Relaxed structures: Hf2N2Se

The crystal structure of Hf2N2Se was changed from P-3m1 to P63/mmc or Immm. The composition was held, and the atoms and the lattice relaxed within each structure's symmetry.

Hf2N2Se (P-3m1), relaxed in r2SCAN (VASP):
{"group": "P-3m1", "cell": {"a": 3.602, "c": 6.614}, "sites": [["Hf", "2d", "1/3", "2/3", 0.3052], ["N", "2d", "1/3", "2/3", 0.6307], ["Se", "1a", 0, 0, 0]]}

Hf2N2Se (P-3m1), relaxed in PBEsol (VASP):
{"group": "P-3m1", "cell": {"a": 3.583, "c": 6.568}, "sites": [["Hf", "2d", "1/3", "2/3", 0.3044], ["N", "2d", "1/3", "2/3", 0.6316], ["Se", "1a", 0, 0, 0]]}

Hf2N2Se (Immm), relaxed in r2SCAN (VASP):
{"group": "Immm", "cell": {"a": 3.565, "b": 4.106, "c": 11.847}, "sites": [["Hf", "4i", 0, 0, 0.1778], ["N", "4j", 0, 0.5, 0.225], ["Se", "2b", 0, 0.5, 0.5]]}

Hf2N2Se (Immm), relaxed in PBEsol (VASP):
{"group": "Immm", "cell": {"a": 3.546, "b": 4.098, "c": 11.764}, "sites": [["Hf", "4i", 0, 0, 0.1778], ["N", "4j", 0, 0.5, 0.2244], ["Se", "2b", 0, 0.5, 0.5]]}
